Relaxed structures: TiMn2Ga

Biaxial strain was applied to TiMn2Ga in the (001) plane. Positive strain is tensile. The atoms and the rest of the lattice relaxed, so that the only stress is the imposed one.

TiMn2Ga (Fm-3m), -2.4% biaxial strain in the (001) plane, spin-polarized, relaxed in r2SCAN (our DFT code) (doubtful):
{"group": "I4/mmm", "cell": {"a": 4.215, "c": 6.286}, "sites": [["Ga", "2b", 0, 0, 0.5], ["Mn", "4d", 0, 0.5, 0.25], ["Ti", "2a", 0, 0, 0]]}

TiMn2Ga (Fm-3m), -2.4% biaxial strain in the (001) plane, spin-polarized, relaxed in PBEsol (our DFT code):
{"group": "I4/mmm", "cell": {"a": 4.043, "c": 6.028}, "sites": [["Ga", "2b", 0, 0, 0.5], ["Mn", "4d", 0, 0.5, 0.25], ["Ti", "2a", 0, 0, 0]]}

TiMn2Ga (Fm-3m), -2.4% biaxial strain in the (001) plane, spin-polarized, relaxed in r2SCAN+rVV10 (our DFT code) (doubtful):
{"group": "I4/mmm", "cell": {"a": 4.192, "c": 6.239}, "sites": [["Ga", "2b", 0, 0, 0.5], ["Mn", "4d", 0, 0.5, 0.25], ["Ti", "2a", 0, 0, 0]]}

TiMn2Ga (Fm-3m), -1.2% biaxial strain in the (001) plane, spin-polarized, relaxed in r2SCAN (our DFT code) (doubtful):
{"group": "I4/mmm", "cell": {"a": 4.267, "c": 6.192}, "sites": [["Ga", "2b", 0, 0, 0.5], ["Mn", "4d", 0, 0.5, 0.25], ["Ti", "2a", 0, 0, 0]]}

TiMn2Ga (Fm-3m), -1.2% biaxial strain in the (001) plane, spin-polarized, relaxed in PBEsol (our DFT code):
{"group": "I4/mmm", "cell": {"a": 4.093, "c": 5.939}, "sites": [["Ga", "2b", 0, 0, 0.5], ["Mn", "4d", 0, 0.5, 0.25], ["Ti", "2a", 0, 0, 0]]}

TiMn2Ga (Fm-3m), -1.2% biaxial strain in the (001) plane, spin-polarized, relaxed in r2SCAN+rVV10 (our DFT code) (doubtful):
{"group": "I4/mmm", "cell": {"a": 4.244, "c": 6.156}, "sites": [["Ga", "2b", 0, 0, 0.5], ["Mn", "4d", 0, 0.5, 0.25], ["Ti", "2a", 0, 0, 0]]}

TiMn2Ga (Fm-3m), +1.2% biaxial strain in the (001) plane, spin-polarized, relaxed in r2SCAN (our DFT code) (doubtful):
{"group": "I4/mmm", "cell": {"a": 4.371, "c": 6.035}, "sites": [["Ga", "2b", 0, 0, 0.5], ["Mn", "4d", 0, 0.5, 0.25], ["Ti", "2a", 0, 0, 0]]}

TiMn2Ga (Fm-3m), +1.2% biaxial strain in the (001) plane, spin-polarized, relaxed in PBEsol (our DFT code) (doubtful):
{"group": "I4/mmm", "cell": {"a": 4.192, "c": 5.787}, "sites": [["Ga", "2b", 0, 0, 0.5], ["Mn", "4d", 0, 0.5, 0.25], ["Ti", "2a", 0, 0, 0]]}

TiMn2Ga (Fm-3m), +1.2% biaxial strain in the (001) plane, spin-polarized, relaxed in r2SCAN+rVV10 (our DFT code) (doubtful):
{"group": "I4/mmm", "cell": {"a": 4.347, "c": 6.001}, "sites": [["Ga", "2b", 0, 0, 0.5], ["Mn", "4d", 0, 0.5, 0.25], ["Ti", "2a", 0, 0, 0]]}

TiMn2Ga (Fm-3m), +2.4% biaxial strain in the (001) plane, spin-polarized, relaxed in r2SCAN (our DFT code) (doubtful):
{"group": "I4/mmm", "cell": {"a": 4.423, "c": 5.972}, "sites": [["Ga", "2b", 0, 0, 0.5], ["Mn", "4d", 0, 0.5, 0.25], ["Ti", "2a", 0, 0, 0]]}

TiMn2Ga (Fm-3m), +2.4% biaxial strain in the (001) plane, spin-polarized, relaxed in PBEsol (our DFT code) (doubtful):
{"group": "I4/mmm", "cell": {"a": 4.242, "c": 5.726}, "sites": [["Ga", "2b", 0, 0, 0.5], ["Mn", "4d", 0, 0.5, 0.25], ["Ti", "2a", 0, 0, 0]]}

TiMn2Ga (Fm-3m), +2.4% biaxial strain in the (001) plane, spin-polarized, relaxed in LDA (GPAW):
{"group": "I4/mmm", "cell": {"a": 4.201, "c": 5.663}, "sites": [["Ga", "2b", 0, 0, 0.5], ["Mn", "4d", 0, 0.5, 0.25], ["Ti", "2a", 0, 0, 0]]}

TiMn2Ga (Fm-3m), +2.4% biaxial strain in the (001) plane, spin-polarized, relaxed in r2SCAN+rVV10 (our DFT code) (doubtful):
{"group": "I4/mmm", "cell": {"a": 4.398, "c": 5.937}, "sites": [["Ga", "2b", 0, 0, 0.5], ["Mn", "4d", 0, 0.5, 0.25], ["Ti", "2a", 0, 0, 0]]}

TiMn2Ga (Fm-3m), +2.4% biaxial strain in the (001) plane, other dimensions held, spin-polarized, relaxed in r2SCAN (our DFT code) (doubtful):
{"group": "I4/mmm", "cell": {"a": 4.423, "c": 6.108}, "sites": [["Ga", "2b", 0, 0, 0.5], ["Mn", "4d", 0, 0.5, 0.25], ["Ti", "2a", 0, 0, 0]]}

TiMn2Ga (Fm-3m), +2.4% biaxial strain in the (001) plane, other dimensions held, spin-polarized, relaxed in PBEsol (our DFT code) (doubtful):
{"group": "I4/mmm", "cell": {"a": 4.242, "c": 5.858}, "sites": [["Ga", "2b", 0, 0, 0.5], ["Mn", "4d", 0, 0.5, 0.25], ["Ti", "2a", 0, 0, 0]]}

TiMn2Ga (Fm-3m), +2.4% biaxial strain in the (001) plane, other dimensions held, spin-polarized, relaxed in r2SCAN+rVV10 (our DFT code) (doubtful):
{"group": "I4/mmm", "cell": {"a": 4.398, "c": 6.074}, "sites": [["Ga", "2b", 0, 0, 0.5], ["Mn", "4d", 0, 0.5, 0.25], ["Ti", "2a", 0, 0, 0]]}
